Relaxed structures: Fe7Co2

In Fe7Co2, one Fe atom in 28 (next to 4 Co and 4 Fe) was replaced by Al or Au. All runs used one cell of 36 atoms, in which the atoms and the lattice relaxed.

Fe7Co2 (P-3m1), spin-polarized, relaxed in r2SCAN:
{"group": "P-3m1", "cell": {"a": 4.015, "c": 7.412}, "sites": [["Co", "2d", "1/3", "2/3", 0.222], ["Fe", "1a", 0, 0, 0], ["Fe", "2c", 0, 0, 0.3304], ["Fe", "2d", "1/3", "2/3", 0.5503], ["Fe", "2d", "1/3", "2/3", 0.8893]]}

Al substituting for Fe (next to 4 Co and 4 Fe) in Fe7Co2 (P-3m1), 1 in 28, spin-polarized, relaxed in r2SCAN:
{"group": "P3m1", "cell": {"a": 8.04, "c": 7.411}, "sites": [["Al", "1c", "2/3", "1/3", 0.8872], ["Co", "1b", "1/3", "2/3", 0.778], ["Co", "1c", "2/3", "1/3", 0.2253], ["Co", "3d", 0.1665, 0.333, 0.2222], ["Co", "3d", 0.3284, 0.1642, 0.7767], ["Fe", "1a", 0, 0, 0.0009], ["Fe", "1a", 0, 0, 0.3297], ["Fe", "1a", 0, 0, 0.6689], ["Fe", "1b", "1/3", "2/3", 0.1132], ["Fe", "1b", "1/3", "2/3", 0.4512], ["Fe", "1c", "2/3", "1/3", 0.547], ["Fe", "3d", 0.0006, 0.5003, 0.3313], ["Fe", "3d", 0.0037, 0.5019, 0.0013], ["Fe", "3d", 0.167, 0.334, 0.5501], ["Fe", "3d", 0.1671, 0.3342, 0.89], ["Fe", "3d", 0.3335, 0.1667, 0.448], ["Fe", "3d", 0.3357, 0.1678, 0.1092], ["Fe", "3d", 0.501, 0.002, 0.6708]]}

Al substituting for Fe (next to 4 Co and 4 Fe) in Fe7Co2 (P-3m1), 1 in 28, spin-polarized, relaxed in PBEsol:
{"group": "P3m1", "cell": {"a": 7.928, "c": 7.289}, "sites": [["Al", "1c", "2/3", "1/3", 0.8887], ["Co", "1a", 0, 0, 0.7776], ["Co", "1c", "2/3", "1/3", 0.2258], ["Co", "3d", 0.0047, 0.5023, 0.7762], ["Co", "3d", 0.1672, 0.3344, 0.2225], ["Fe", "1a", 0, 0, 0.1118], ["Fe", "1a", 0, 0, 0.4476], ["Fe", "1b", "1/3", "2/3", 0.3316], ["Fe", "1b", "1/3", "2/3", 0.6669], ["Fe", "1b", "1/3", "2/3", 0.9999], ["Fe", "1c", "2/3", "1/3", 0.5491], ["Fe", "3d", 0.0004, 0.5002, 0.4456], ["Fe", "3d", 0.1662, 0.3325, 0.89], ["Fe", "3d", 0.1665, 0.333, 0.5535], ["Fe", "3d", 0.3281, 0.1641, 0.0022], ["Fe", "3d", 0.3319, 0.166, 0.3328], ["Fe", "3d", 0.335, 0.1675, 0.6686], ["Fe", "3d", 0.5009, 0.0018, 0.1091]]}

Au substituting for Fe (next to 4 Co and 4 Fe) in Fe7Co2 (P-3m1), 1 in 28, spin-polarized, relaxed in r2SCAN:
{"group": "P3m1", "cell": {"a": 8.086, "c": 7.443}, "sites": [["Au", "1c", "2/3", "1/3", 0.8865], ["Co", "1a", 0, 0, 0.779], ["Co", "1c", "2/3", "1/3", 0.2315], ["Co", "3d", 0.0127, 0.5063, 0.7734], ["Co", "3d", 0.1666, 0.3332, 0.2224], ["Fe", "1a", 0, 0, 0.1146], ["Fe", "1a", 0, 0, 0.4511], ["Fe", "1b", "1/3", "2/3", 0.0013], ["Fe", "1b", "1/3", "2/3", 0.3288], ["Fe", "1b", "1/3", "2/3", 0.6666], ["Fe", "1c", "2/3", "1/3", 0.5438], ["Fe", "3d", 0.0015, 0.5008, 0.1112], ["Fe", "3d", 0.0016, 0.5008, 0.4482], ["Fe", "3d", 0.1659, 0.3317, 0.5497], ["Fe", "3d", 0.1665, 0.3329, 0.8899], ["Fe", "3d", 0.3272, 0.1636, 0.0026], ["Fe", "3d", 0.3315, 0.1658, 0.6695], ["Fe", "3d", 0.3324, 0.1662, 0.3322]]}

Au substituting for Fe (next to 4 Co and 4 Fe) in Fe7Co2 (P-3m1), 1 in 28, spin-polarized, relaxed in PBEsol:
{"group": "P3m1", "cell": {"a": 7.969, "c": 7.325}, "sites": [["Au", "1c", "2/3", "1/3", 0.8871], ["Co", "1b", "1/3", "2/3", 0.7785], ["Co", "1c", "2/3", "1/3", 0.2339], ["Co", "3d", 0.1663, 0.3325, 0.2226], ["Co", "3d", 0.3183, 0.1592, 0.7734], ["Fe", "1a", 0, 0, 0.0003], ["Fe", "1a", 0, 0, 0.3297], ["Fe", "1a", 0, 0, 0.6634], ["Fe", "1b", "1/3", "2/3", 0.1152], ["Fe", "1b", "1/3", "2/3", 0.4492], ["Fe", "1c", "2/3", "1/3", 0.5441], ["Fe", "3d", 0.0018, 0.5009, 0.3338], ["Fe", "3d", 0.0106, 0.5053, 0.0042], ["Fe", "3d", 0.1672, 0.3343, 0.8903], ["Fe", "3d", 0.1673, 0.3346, 0.5523], ["Fe", "3d", 0.3318, 0.1659, 0.4448], ["Fe", "3d", 0.334, 0.167, 0.1094], ["Fe", "3d", 0.5001, 0.0002, 0.6687]]}
